Relaxed structures: Ba2Ag2AsSb

Films of Ba2Ag2AsSb with (11-20) faces were cut to different thicknesses. Each has the bulk's composition, and bare surfaces. The in-plane lattice was held at the bulk's, and all atoms relaxed.

Ba2Ag2AsSb (P-6m2), relaxed in r2SCAN+D3(BJ)-ATM:
{"group": "P-6m2", "cell": {"a": 4.737, "c": 9.063}, "sites": [["Ag", "1c", "1/3", "2/3", 0], ["Ag", "1f", "2/3", "1/3", 0.5], ["As", "1e", "2/3", "1/3", 0], ["Ba", "2g", 0, 0, 0.2408], ["Sb", "1d", "1/3", "2/3", 0.5]]}

The (11-20) surface of Ba2Ag2AsSb (P-6m2), 4.7 Å film, relaxed in r2SCAN:
12
Lattice="9.1542 0 0 0 8.2358 0 0 0 15.3455" pbc="T T F"
Sb 4.577 1.492 6.328
Ag 0 1.027 6.542
Ba 2.225 4.206 6.606
Ba 6.929 4.206 6.606
Ag 4.577 7.071 6.74
As 0 6.705 6.785
As 0 2.587 8.56
Ag 4.577 2.954 8.605
Ba 2.225 0.088 8.739
Ba 6.929 0.088 8.739
Ag 0 5.145 8.804
Sb 4.577 5.61 9.018

The (11-20) surface of Ba2Ag2AsSb (P-6m2), 4.7 Å film, relaxed in PBEsol:
12
Lattice="8.9967 0 0 0 8.1254 0 0 0 15.3455" pbc="T T F"
Sb 4.498 1.449 6.322
Ag 0 1.046 6.57
Ba 2.19 4.148 6.613
Ba 6.806 4.148 6.613
As 0 6.638 6.764
Ag 4.498 6.948 6.757
As 0 2.575 8.581
Ag 4.498 2.885 8.589
Ba 2.19 0.085 8.733
Ba 6.806 0.085 8.733
Ag 0 5.109 8.776
Sb 4.498 5.512 9.023

The (11-20) surface of Ba2Ag2AsSb (P-6m2), 4.7 Å film, relaxed in r2SCAN+D3(BJ)-ATM:
12
Lattice="9.0633 0 0 0 8.2051 0 0 0 15.3455" pbc="T T F"
Sb 4.532 1.473 6.316
Ag 0 1.04 6.54
Ba 2.203 4.191 6.593
Ba 6.86 4.191 6.593
Ag 4.532 7.028 6.745
As 0 6.691 6.779
As 0 2.588 8.567
Ag 4.532 2.926 8.601
Ba 2.203 0.089 8.752
Ba 6.86 0.089 8.752
Ag 0 5.143 8.806
Sb 4.532 5.576 9.029

The (11-20) surface of Ba2Ag2AsSb (P-6m2), 7.0 Å film, relaxed in r2SCAN:
18
Lattice="9.1542 0 0 0 8.2358 0 0 0 17.6909" pbc="T T F"
Sb 4.577 1.615 6.244
As 0 6.657 6.481
Ba 2.18 4.16 6.555
Ba 6.975 4.16 6.555
Ag 4.577 7.218 6.738
Ag 0 0.96 6.863
Ag 4.577 2.569 8.845
As 0 2.812 8.845
Sb 4.577 5.386 8.845
Ag 0 5.601 8.845
Ba 2.281 8.225 8.845
Ba 6.873 8.225 8.845
Ag 0 0.96 10.828
Ag 4.577 7.218 10.953
Ba 2.18 4.16 11.136
Ba 6.975 4.16 11.136
As 0 6.657 11.21
Sb 4.577 1.615 11.447

The (11-20) surface of Ba2Ag2AsSb (P-6m2), 7.0 Å film, relaxed in PBEsol:
18
Lattice="8.9967 0 0 0 8.1254 0 0 0 17.6909" pbc="T T F"
Sb 4.498 1.575 6.268
As 0 6.594 6.51
Ba 2.143 4.104 6.574
Ba 6.854 4.104 6.574
Ag 4.498 7.085 6.752
Ag 0 0.993 6.883
Ag 4.498 2.53 8.845
As 0 2.807 8.845
Sb 4.498 5.288 8.845
Ag 0 5.508 8.845
Ba 2.24 8.106 8.845
Ba 6.756 8.106 8.845
Ag 0 0.993 10.808
Ag 4.498 7.085 10.939
Ba 2.143 4.104 11.117
Ba 6.854 4.104 11.117
As 0 6.594 11.18
Sb 4.498 1.575 11.423

The (11-20) surface of Ba2Ag2AsSb (P-6m2), 7.0 Å film, relaxed in r2SCAN+D3(BJ)-ATM:
18
Lattice="9.0633 0 0 0 8.2051 0 0 0 17.6909" pbc="T T F"
Sb 4.532 1.596 6.244
Ba 2.159 4.146 6.547
Ba 6.905 4.146 6.547
As 0 6.646 6.485
Ag 4.532 7.171 6.736
Ag 0 0.98 6.857
Ag 4.532 2.553 8.845
As 0 2.814 8.845
Sb 4.532 5.354 8.845
Ag 0 5.577 8.845
Ba 2.255 8.192 8.845
Ba 6.808 8.192 8.845
Ag 0 0.98 10.834
Ag 4.532 7.171 10.955
Ba 2.159 4.146 11.144
Ba 6.905 4.146 11.144
As 0 6.646 11.206
Sb 4.532 1.596 11.447

The (11-20) surface of Ba2Ag2AsSb (P-6m2), 9.4 Å film, relaxed in r2SCAN:
24
Lattice="9.1542 0 0 0 8.2358 0 0 0 20.0364" pbc="T T F"
Sb 4.577 1.601 6.254
Ba 2.179 4.172 6.542
Ba 6.975 4.172 6.542
As 0 6.667 6.643
Ag 4.577 7.21 6.671
Ag 0 0.994 6.782
As 0 2.778 8.724
Ag 4.577 2.644 8.803
Sb 4.577 5.445 8.757
Ba 2.248 8.22 8.832
Ba 6.906 8.22 8.832
Ag 0 5.53 8.99
Ag 0 1.412 11.046
Ba 2.248 4.102 11.204
Ba 6.906 4.102 11.204
Ag 4.577 6.762 11.234
Sb 4.577 1.327 11.279
As 0 6.896 11.313
Ag 0 5.111 13.254
As 0 2.549 13.393
Ag 4.577 3.092 13.365
Ba 2.179 0.054 13.494
Ba 6.975 0.054 13.494
Sb 4.577 5.719 13.782

The (11-20) surface of Ba2Ag2AsSb (P-6m2), 9.4 Å film, relaxed in PBEsol:
24
Lattice="8.9967 0 0 0 8.1254 0 0 0 20.0364" pbc="T T F"
Sb 4.498 1.571 6.292
Ba 2.141 4.115 6.583
Ba 6.856 4.115 6.583
As 0 6.594 6.677
Ag 4.498 7.091 6.707
Ag 0 1.009 6.827
Ag 4.498 2.606 8.816
As 0 2.755 8.761
Sb 4.498 5.361 8.782
Ba 2.211 8.107 8.851
Ba 6.785 8.107 8.851
Ag 0 5.448 8.994
Ag 0 1.385 11.043
Ba 2.211 4.045 11.186
Ba 6.785 4.045 11.186
Ag 4.498 6.669 11.22
Sb 4.498 1.298 11.255
As 0 6.817 11.275
Ag 0 5.072 13.209
Ag 4.498 3.028 13.33
As 0 2.532 13.36
Ba 2.141 0.052 13.453
Ba 6.856 0.052 13.453
Sb 4.498 5.633 13.744

The (11-20) surface of Ba2Ag2AsSb (P-6m2), 9.4 Å film, relaxed in r2SCAN+D3(BJ)-ATM:
24
Lattice="9.0633 0 0 0 8.2051 0 0 0 20.0364" pbc="T T F"
Sb 4.532 1.584 6.256
Ba 2.158 4.158 6.538
Ba 6.905 4.158 6.538
As 0 6.653 6.643
Ag 4.532 7.166 6.673
Ag 0 1.008 6.78
As 0 2.773 8.733
Ag 4.532 2.631 8.803
Sb 4.532 5.419 8.765
Ba 2.224 8.189 8.837
Ba 6.84 8.189 8.837
Ag 0 5.508 8.987
Ag 0 1.406 11.049
Ba 2.224 4.087 11.199
Ba 6.84 4.087 11.199
Ag 4.532 6.734 11.233
Sb 4.532 1.317 11.271
As 0 6.876 11.303
Ag 0 5.11 13.256
As 0 2.55 13.394
Ag 4.532 3.063 13.364
Ba 2.158 0.055 13.498
Ba 6.905 0.055 13.498
Sb 4.532 5.687 13.78
